Relaxed structures: Cd3ZnHgSeTe4

In Cd3ZnHgSeTe4, every Hg atom was replaced by Be, Mg or Pb. Each began in the structure of Cd3ZnHgSeTe4, and the atoms and the lattice relaxed within its symmetry.

Cd3ZnHgSeTe4 (C222), relaxed in PBE (VASP):
{"group": "C222", "cell": {"a": 6.465, "b": 32.143, "c": 6.466}, "sites": [["Cd", "2a", 0, 0, 0], ["Cd", "2c", 0, 0.5, 0.5], ["Cd", "4g", 0, 0.2036, 0], ["Cd", "4h", 0, 0.2954, 0.5], ["Hg", "4g", 0, 0.397, 0], ["Se", "4k", 0.25, 0.25, 0.7533], ["Te", "8l", 0.2376, 0.1513, 0.2641], ["Te", "8l", 0.2394, 0.0531, 0.7396], ["Zn", "4h", 0, 0.1016, 0.5]]}

Cd3BeZnSeTe4 (C222), relaxed in PBE (VASP):
{"group": "C222", "cell": {"a": 6.221, "b": 31.637, "c": 6.22}, "sites": [["Be", "4g", 0, 0.3998, 0], ["Cd", "2a", 0, 0, 0], ["Cd", "2c", 0, 0.5, 0.5], ["Cd", "4g", 0, 0.2015, 0], ["Cd", "4h", 0, 0.2998, 0.5], ["Se", "4k", 0.25, 0.25, 0.7459], ["Te", "8l", 0.2362, 0.3556, 0.234], ["Te", "8l", 0.2371, 0.4434, 0.7626], ["Zn", "4h", 0, 0.101, 0.5]]}

Cd3MgZnSeTe4 (C222), relaxed in PBE (VASP):
{"group": "C222", "cell": {"a": 6.439, "b": 31.989, "c": 6.44}, "sites": [["Cd", "2a", 0, 0, 0], ["Cd", "2c", 0, 0.5, 0.5], ["Cd", "4g", 0, 0.2032, 0], ["Cd", "4h", 0, 0.296, 0.5], ["Mg", "4g", 0, 0.3976, 0], ["Se", "4k", 0.25, 0.25, 0.7527], ["Te", "8l", 0.242, 0.1501, 0.2595], ["Te", "8l", 0.2431, 0.0537, 0.7432], ["Zn", "4h", 0, 0.1016, 0.5]]}

Cd3ZnPbSeTe4 (C222), relaxed in PBE (VASP):
{"group": "C222", "cell": {"a": 6.649, "b": 32.279, "c": 6.665}, "sites": [["Cd", "2a", 0, 0, 0], ["Cd", "2c", 0, 0.5, 0.5], ["Cd", "4g", 0, 0.2046, 0], ["Cd", "4h", 0, 0.2921, 0.5], ["Pb", "4g", 0, 0.3947, 0], ["Se", "4k", 0.25, 0.25, 0.7596], ["Te", "8l", 0.2222, 0.1562, 0.2834], ["Te", "8l", 0.2268, 0.0511, 0.7271], ["Zn", "4h", 0, 0.1024, 0.5]]}

Cd3ZnPbSeTe4 (C222), held on the lattice of Cd3ZnHgSeTe4, relaxed in r2SCAN (VASP):
{"group": "C222", "cell": {"a": 6.399, "b": 31.812, "c": 6.399}, "sites": [["Cd", "2a", 0, 0, 0], ["Cd", "2c", 0, 0.5, 0.5], ["Cd", "4g", 0, 0.2027, 0], ["Cd", "4h", 0, 0.2895, 0.5], ["Pb", "4g", 0, 0.3933, 0], ["Se", "4k", 0.25, 0.25, 0.7671], ["Te", "8l", 0.2225, 0.1567, 0.2919], ["Te", "8l", 0.2272, 0.0511, 0.728], ["Zn", "4h", 0, 0.1018, 0.5]]}

Cd3ZnPbSeTe4 (C222), held on the lattice of Cd3ZnHgSeTe4, relaxed in PBE (VASP):
{"group": "C222", "cell": {"a": 6.465, "b": 32.143, "c": 6.466}, "sites": [["Cd", "2a", 0, 0, 0], ["Cd", "2c", 0, 0.5, 0.5], ["Cd", "4g", 0, 0.2033, 0], ["Cd", "4h", 0, 0.2907, 0.5], ["Pb", "4g", 0, 0.3937, 0], ["Se", "4k", 0.25, 0.25, 0.7639], ["Te", "8l", 0.2219, 0.1563, 0.2892], ["Te", "8l", 0.2279, 0.051, 0.7284], ["Zn", "4h", 0, 0.1016, 0.5]]}
